Relaxed structures: TaNbBi2

Biaxial strain was applied to TaNbBi2 in the (010) plane. Positive strain is tensile. Indices refer to the conventional cell of the ordered crystal (Pmm2). On the tetragonal axes of the simpler crystal in which Nb and Ta aren't told apart, (010) is of the type {100}. The atoms and the rest of the lattice relaxed, so that the only stress is the imposed one.

TaNbBi2 (Pmm2), relaxed in N12 (VASP):
{"group": "Pmm2", "cell": {"a": 3.818, "b": 3.818, "c": 12.195}, "sites": [["Bi", "1a", 0, 0, 0.0794], ["Bi", "1b", 0, 0.5, 0.8295], ["Bi", "1c", 0.5, 0, 0.3298], ["Bi", "1d", 0.5, 0.5, 0.58], ["Nb", "1a", 0, 0, 0.503], ["Nb", "1c", 0.5, 0, 0.7538], ["Ta", "1b", 0, 0.5, 0.2524], ["Ta", "1d", 0.5, 0.5, 0.0026]]}

TaNbBi2 (Pmm2), relaxed in HISS (our DFT code):
{"group": "Pmm2", "cell": {"a": 3.781, "b": 3.795, "c": 12.398}, "sites": [["Bi", "1a", 0, 0, 0.9195], ["Bi", "1b", 0, 0.5, 0.6688], ["Bi", "1c", 0.5, 0, 0.1692], ["Bi", "1d", 0.5, 0.5, 0.4186], ["Nb", "1a", 0, 0, 0.498], ["Nb", "1b", 0, 0.5, 0.2476], ["Ta", "1c", 0.5, 0, 0.7496], ["Ta", "1d", 0.5, 0.5, 0.9984]]}

TaNbBi2 (Pmm2), relaxed in rev-vdW-DF2 (CP2K):
{"group": "Pmm2", "cell": {"a": 3.871, "b": 3.872, "c": 12.605}, "sites": [["Bi", "1a", 0, 0, 0.0805], ["Bi", "1b", 0, 0.5, 0.8309], ["Bi", "1c", 0.5, 0, 0.3308], ["Bi", "1d", 0.5, 0.5, 0.5812], ["Nb", "1a", 0, 0, 0.5017], ["Nb", "1c", 0.5, 0, 0.7529], ["Ta", "1b", 0, 0.5, 0.2509], ["Ta", "1d", 0.5, 0.5, 0.0017]]}

TaNbBi2 (Pmm2), -2% biaxial strain in the (010) plane, relaxed in r2SCAN (our DFT code):
{"group": "Pmm2", "cell": {"a": 3.741, "b": 3.918, "c": 12.336}, "sites": [["Bi", "1a", 0, 0, 0.9204], ["Bi", "1b", 0, 0.5, 0.6698], ["Bi", "1c", 0.5, 0, 0.169], ["Bi", "1d", 0.5, 0.5, 0.4195], ["Nb", "1a", 0, 0, 0.5005], ["Nb", "1b", 0, 0.5, 0.2439], ["Ta", "1c", 0.5, 0, 0.7468], ["Ta", "1d", 0.5, 0.5, 0.9996]]}

TaNbBi2 (Pmm2), -2% biaxial strain in the (010) plane, relaxed in PBEsol (our DFT code) (doubtful: it relaxed to a cell whose proportions differ from the given one's by over 8%):
{"group": "Pmm2", "cell": {"a": 3.732, "b": 3.908, "c": 12.088}, "sites": [["Bi", "1a", 0, 0, 0.9214], ["Bi", "1b", 0, 0.5, 0.6702], ["Bi", "1c", 0.5, 0, 0.1705], ["Bi", "1d", 0.5, 0.5, 0.4208], ["Nb", "1a", 0, 0, 0.4986], ["Nb", "1b", 0, 0.5, 0.244], ["Ta", "1c", 0.5, 0, 0.7454], ["Ta", "1d", 0.5, 0.5, 0.9986]]}

TaNbBi2 (Pmm2), -2% biaxial strain in the (010) plane, relaxed in HISS (our DFT code):
{"group": "Pmm2", "cell": {"a": 3.706, "b": 3.885, "c": 12.155}, "sites": [["Bi", "1a", 0, 0, 0.9204], ["Bi", "1b", 0, 0.5, 0.6694], ["Bi", "1c", 0.5, 0, 0.1698], ["Bi", "1d", 0.5, 0.5, 0.42], ["Nb", "1a", 0, 0, 0.5], ["Nb", "1b", 0, 0.5, 0.2445], ["Ta", "1c", 0.5, 0, 0.7462], ["Ta", "1d", 0.5, 0.5, 0.9992]]}

TaNbBi2 (Pmm2), -2% biaxial strain in the (010) plane, relaxed in HSE06 (our DFT code):
{"group": "Pmm2", "cell": {"a": 3.716, "b": 3.904, "c": 12.186}, "sites": [["Bi", "1a", 0, 0, 0.9205], ["Bi", "1b", 0, 0.5, 0.6691], ["Bi", "1c", 0.5, 0, 0.1705], ["Bi", "1d", 0.5, 0.5, 0.4205], ["Nb", "1a", 0, 0, 0.4989], ["Nb", "1b", 0, 0.5, 0.2452], ["Ta", "1c", 0.5, 0, 0.7455], ["Ta", "1d", 0.5, 0.5, 0.9994]]}

TaNbBi2 (Pmm2), -2% biaxial strain in the (010) plane, relaxed in rev-vdW-DF2 (CP2K):
{"group": "Pmm2", "cell": {"a": 3.794, "b": 3.969, "c": 12.352}, "sites": [["Bi", "1a", 0, 0, 0.9205], ["Bi", "1b", 0, 0.5, 0.6701], ["Bi", "1c", 0.5, 0, 0.1697], ["Bi", "1d", 0.5, 0.5, 0.42], ["Nb", "1a", 0, 0, 0.4999], ["Nb", "1b", 0, 0.5, 0.2441], ["Ta", "1c", 0.5, 0, 0.746], ["Ta", "1d", 0.5, 0.5, 0.9993]]}

TaNbBi2 (Pmm2), -1% biaxial strain in the (010) plane, relaxed in r2SCAN (our DFT code):
{"group": "Pmm2", "cell": {"a": 3.779, "b": 3.869, "c": 12.462}, "sites": [["Bi", "1a", 0, 0, 0.9199], ["Bi", "1b", 0, 0.5, 0.6693], ["Bi", "1c", 0.5, 0, 0.1688], ["Bi", "1d", 0.5, 0.5, 0.4189], ["Nb", "1a", 0, 0, 0.4992], ["Nb", "1b", 0, 0.5, 0.2458], ["Ta", "1c", 0.5, 0, 0.7484], ["Ta", "1d", 0.5, 0.5, 0.9992]]}

TaNbBi2 (Pmm2), -1% biaxial strain in the (010) plane, relaxed in PBEsol (our DFT code):
{"group": "Pmm2", "cell": {"a": 3.77, "b": 3.853, "c": 12.212}, "sites": [["Bi", "1a", 0, 0, 0.9207], ["Bi", "1b", 0, 0.5, 0.6698], ["Bi", "1c", 0.5, 0, 0.1702], ["Bi", "1d", 0.5, 0.5, 0.42], ["Nb", "1a", 0, 0, 0.4979], ["Nb", "1b", 0, 0.5, 0.2456], ["Ta", "1c", 0.5, 0, 0.7471], ["Ta", "1d", 0.5, 0.5, 0.9982]]}

TaNbBi2 (Pmm2), -1% biaxial strain in the (010) plane, relaxed in HISS (our DFT code):
{"group": "Pmm2", "cell": {"a": 3.744, "b": 3.84, "c": 12.279}, "sites": [["Bi", "1a", 0, 0, 0.92], ["Bi", "1b", 0, 0.5, 0.6689], ["Bi", "1c", 0.5, 0, 0.1696], ["Bi", "1d", 0.5, 0.5, 0.4193], ["Nb", "1a", 0, 0, 0.4988], ["Nb", "1b", 0, 0.5, 0.2461], ["Ta", "1c", 0.5, 0, 0.7476], ["Ta", "1d", 0.5, 0.5, 0.9993]]}

TaNbBi2 (Pmm2), -1% biaxial strain in the (010) plane, relaxed in HSE06 (our DFT code):
{"group": "Pmm2", "cell": {"a": 3.754, "b": 3.859, "c": 12.311}, "sites": [["Bi", "1a", 0, 0, 0.9201], ["Bi", "1b", 0, 0.5, 0.669], ["Bi", "1c", 0.5, 0, 0.1698], ["Bi", "1d", 0.5, 0.5, 0.4194], ["Nb", "1a", 0, 0, 0.4988], ["Nb", "1b", 0, 0.5, 0.2458], ["Ta", "1c", 0.5, 0, 0.7473], ["Ta", "1d", 0.5, 0.5, 0.9993]]}

TaNbBi2 (Pmm2), -1% biaxial strain in the (010) plane, relaxed in rev-vdW-DF2 (CP2K):
{"group": "Pmm2", "cell": {"a": 3.833, "b": 3.921, "c": 12.479}, "sites": [["Bi", "1a", 0, 0, 0.9202], ["Bi", "1b", 0, 0.5, 0.6697], ["Bi", "1c", 0.5, 0, 0.1693], ["Bi", "1d", 0.5, 0.5, 0.4193], ["Nb", "1a", 0, 0, 0.4988], ["Nb", "1b", 0, 0.5, 0.2455], ["Ta", "1c", 0.5, 0, 0.7479], ["Ta", "1d", 0.5, 0.5, 0.9987]]}

TaNbBi2 (Pmm2), +1% biaxial strain in the (010) plane, relaxed in r2SCAN (our DFT code):
{"group": "Pmm2", "cell": {"a": 3.767, "b": 3.855, "c": 12.714}, "sites": [["Bi", "1a", 0, 0, 0.0812], ["Bi", "1b", 0, 0.5, 0.8317], ["Bi", "1c", 0.5, 0, 0.3312], ["Bi", "1d", 0.5, 0.5, 0.5823], ["Nb", "1a", 0, 0, 0.5025], ["Nb", "1c", 0.5, 0, 0.751], ["Ta", "1b", 0, 0.5, 0.2482], ["Ta", "1d", 0.5, 0.5, 0.0024]]}

TaNbBi2 (Pmm2), +1% biaxial strain in the (010) plane, relaxed in PBEsol (our DFT code):
{"group": "Pmm2", "cell": {"a": 3.757, "b": 3.847, "c": 12.459}, "sites": [["Bi", "1a", 0, 0, 0.0806], ["Bi", "1b", 0, 0.5, 0.8303], ["Bi", "1c", 0.5, 0, 0.3309], ["Bi", "1d", 0.5, 0.5, 0.5813], ["Nb", "1a", 0, 0, 0.5031], ["Nb", "1c", 0.5, 0, 0.7515], ["Ta", "1b", 0, 0.5, 0.2501], ["Ta", "1d", 0.5, 0.5, 0.0026]]}

TaNbBi2 (Pmm2), +1% biaxial strain in the (010) plane, relaxed in HISS (our DFT code):
{"group": "Pmm2", "cell": {"a": 3.744, "b": 3.819, "c": 12.528}, "sites": [["Bi", "1a", 0, 0, 0.0812], ["Bi", "1b", 0, 0.5, 0.8308], ["Bi", "1c", 0.5, 0, 0.3317], ["Bi", "1d", 0.5, 0.5, 0.5819], ["Nb", "1a", 0, 0, 0.5029], ["Nb", "1c", 0.5, 0, 0.7502], ["Ta", "1b", 0, 0.5, 0.2493], ["Ta", "1d", 0.5, 0.5, 0.0024]]}

TaNbBi2 (Pmm2), +1% biaxial strain in the (010) plane, relaxed in HSE06 (our DFT code):
{"group": "Pmm2", "cell": {"a": 3.76, "b": 3.83, "c": 12.559}, "sites": [["Bi", "1a", 0, 0, 0.081], ["Bi", "1b", 0, 0.5, 0.8307], ["Bi", "1c", 0.5, 0, 0.3317], ["Bi", "1d", 0.5, 0.5, 0.5818], ["Nb", "1a", 0, 0, 0.5029], ["Nb", "1c", 0.5, 0, 0.7505], ["Ta", "1b", 0, 0.5, 0.2495], ["Ta", "1d", 0.5, 0.5, 0.0024]]}

TaNbBi2 (Pmm2), +1% biaxial strain in the (010) plane, relaxed in rev-vdW-DF2 (CP2K):
{"group": "Pmm2", "cell": {"a": 3.819, "b": 3.911, "c": 12.731}, "sites": [["Bi", "1a", 0, 0, 0.0809], ["Bi", "1b", 0, 0.5, 0.8312], ["Bi", "1c", 0.5, 0, 0.331], ["Bi", "1d", 0.5, 0.5, 0.5818], ["Nb", "1a", 0, 0, 0.5027], ["Nb", "1c", 0.5, 0, 0.7513], ["Ta", "1b", 0, 0.5, 0.2487], ["Ta", "1d", 0.5, 0.5, 0.0028]]}

TaNbBi2 (Pmm2), +2% biaxial strain in the (010) plane, relaxed in r2SCAN (our DFT code):
{"group": "Pmm2", "cell": {"a": 3.723, "b": 3.893, "c": 12.84}, "sites": [["Bi", "1a", 0, 0, 0.0818], ["Bi", "1b", 0, 0.5, 0.8322], ["Bi", "1c", 0.5, 0, 0.3312], ["Bi", "1d", 0.5, 0.5, 0.5828], ["Nb", "1a", 0, 0, 0.5025], ["Nb", "1c", 0.5, 0, 0.7498], ["Ta", "1b", 0, 0.5, 0.2467], ["Ta", "1d", 0.5, 0.5, 0.0034]]}

TaNbBi2 (Pmm2), +2% biaxial strain in the (010) plane, relaxed in PBEsol (our DFT code) (doubtful: it relaxed to a cell whose proportions differ from the given one's by over 8%):
{"group": "Pmm2", "cell": {"a": 3.704, "b": 3.885, "c": 12.582}, "sites": [["Bi", "1a", 0, 0, 0.0812], ["Bi", "1b", 0, 0.5, 0.8309], ["Bi", "1c", 0.5, 0, 0.331], ["Bi", "1d", 0.5, 0.5, 0.582], ["Nb", "1a", 0, 0, 0.5038], ["Nb", "1c", 0.5, 0, 0.7498], ["Ta", "1b", 0, 0.5, 0.2477], ["Ta", "1d", 0.5, 0.5, 0.0042]]}

TaNbBi2 (Pmm2), +2% biaxial strain in the (010) plane, relaxed in N12 (VASP):
{"group": "Pmm2", "cell": {"a": 3.722, "b": 3.896, "c": 12.439}, "sites": [["Bi", "1a", 0, 0, 0.0806], ["Bi", "1b", 0, 0.5, 0.8304], ["Bi", "1c", 0.5, 0, 0.3302], ["Bi", "1d", 0.5, 0.5, 0.5812], ["Nb", "1a", 0, 0, 0.5039], ["Nb", "1c", 0.5, 0, 0.7509], ["Ta", "1b", 0, 0.5, 0.249], ["Ta", "1d", 0.5, 0.5, 0.0044]]}

TaNbBi2 (Pmm2), +2% biaxial strain in the (010) plane, relaxed in HISS (our DFT code):
{"group": "Pmm2", "cell": {"a": 3.704, "b": 3.857, "c": 12.652}, "sites": [["Bi", "1a", 0, 0, 0.0817], ["Bi", "1b", 0, 0.5, 0.8311], ["Bi", "1c", 0.5, 0, 0.3318], ["Bi", "1d", 0.5, 0.5, 0.5824], ["Nb", "1a", 0, 0, 0.503], ["Nb", "1c", 0.5, 0, 0.7496], ["Ta", "1b", 0, 0.5, 0.248], ["Ta", "1d", 0.5, 0.5, 0.0029]]}

TaNbBi2 (Pmm2), +2% biaxial strain in the (010) plane, relaxed in HSE06 (our DFT code):
{"group": "Pmm2", "cell": {"a": 3.722, "b": 3.868, "c": 12.684}, "sites": [["Bi", "1a", 0, 0, 0.0817], ["Bi", "1b", 0, 0.5, 0.8311], ["Bi", "1c", 0.5, 0, 0.3318], ["Bi", "1d", 0.5, 0.5, 0.5822], ["Nb", "1a", 0, 0, 0.5029], ["Nb", "1c", 0.5, 0, 0.7497], ["Ta", "1b", 0, 0.5, 0.2484], ["Ta", "1d", 0.5, 0.5, 0.0029]]}

TaNbBi2 (Pmm2), +2% biaxial strain in the (010) plane, relaxed in rev-vdW-DF2 (CP2K):
{"group": "Pmm2", "cell": {"a": 3.77, "b": 3.949, "c": 12.857}, "sites": [["Bi", "1a", 0, 0, 0.0815], ["Bi", "1b", 0, 0.5, 0.8317], ["Bi", "1c", 0.5, 0, 0.3311], ["Bi", "1d", 0.5, 0.5, 0.5823], ["Nb", "1a", 0, 0, 0.5032], ["Nb", "1c", 0.5, 0, 0.7495], ["Ta", "1b", 0, 0.5, 0.247], ["Ta", "1d", 0.5, 0.5, 0.0041]]}

TaNbBi2 (Pmm2), +2% biaxial strain in the (010) plane, other dimensions held, relaxed in r2SCAN (our DFT code):
{"group": "Pmm2", "cell": {"a": 3.818, "b": 3.893, "c": 12.84}, "sites": [["Bi", "1a", 0, 0, 0.0811], ["Bi", "1b", 0, 0.5, 0.832], ["Bi", "1c", 0.5, 0, 0.3311], ["Bi", "1d", 0.5, 0.5, 0.5825], ["Nb", "1a", 0, 0, 0.5023], ["Nb", "1c", 0.5, 0, 0.7513], ["Ta", "1b", 0, 0.5, 0.2481], ["Ta", "1d", 0.5, 0.5, 0.0021]]}

TaNbBi2 (Pmm2), +2% biaxial strain in the (010) plane, other dimensions held, relaxed in PBEsol (our DFT code):
{"group": "Pmm2", "cell": {"a": 3.806, "b": 3.885, "c": 12.582}, "sites": [["Bi", "1a", 0, 0, 0.0806], ["Bi", "1b", 0, 0.5, 0.8306], ["Bi", "1c", 0.5, 0, 0.3309], ["Bi", "1d", 0.5, 0.5, 0.5814], ["Nb", "1a", 0, 0, 0.503], ["Nb", "1c", 0.5, 0, 0.7516], ["Ta", "1b", 0, 0.5, 0.2499], ["Ta", "1d", 0.5, 0.5, 0.0025]]}

TaNbBi2 (Pmm2), +2% biaxial strain in the (010) plane, other dimensions held, relaxed in HISS (our DFT code):
{"group": "Pmm2", "cell": {"a": 3.791, "b": 3.857, "c": 12.652}, "sites": [["Bi", "1a", 0, 0, 0.0812], ["Bi", "1b", 0, 0.5, 0.831], ["Bi", "1c", 0.5, 0, 0.3317], ["Bi", "1d", 0.5, 0.5, 0.5821], ["Nb", "1a", 0, 0, 0.5027], ["Nb", "1c", 0.5, 0, 0.7504], ["Ta", "1b", 0, 0.5, 0.2493], ["Ta", "1d", 0.5, 0.5, 0.0022]]}

TaNbBi2 (Pmm2), +2% biaxial strain in the (010) plane, other dimensions held, relaxed in HSE06 (our DFT code):
{"group": "Pmm2", "cell": {"a": 3.811, "b": 3.868, "c": 12.684}, "sites": [["Bi", "1a", 0, 0, 0.0811], ["Bi", "1b", 0, 0.5, 0.831], ["Bi", "1c", 0.5, 0, 0.3316], ["Bi", "1d", 0.5, 0.5, 0.5819], ["Nb", "1a", 0, 0, 0.5027], ["Nb", "1c", 0.5, 0, 0.7506], ["Ta", "1b", 0, 0.5, 0.2494], ["Ta", "1d", 0.5, 0.5, 0.0023]]}

TaNbBi2 (Pmm2), +2% biaxial strain in the (010) plane, other dimensions held, relaxed in rev-vdW-DF2 (CP2K):
{"group": "Pmm2", "cell": {"a": 3.871, "b": 3.949, "c": 12.857}, "sites": [["Bi", "1a", 0, 0, 0.0809], ["Bi", "1b", 0, 0.5, 0.8315], ["Bi", "1c", 0.5, 0, 0.331], ["Bi", "1d", 0.5, 0.5, 0.582], ["Nb", "1a", 0, 0, 0.5026], ["Nb", "1c", 0.5, 0, 0.7515], ["Ta", "1b", 0, 0.5, 0.2485], ["Ta", "1d", 0.5, 0.5, 0.0026]]}
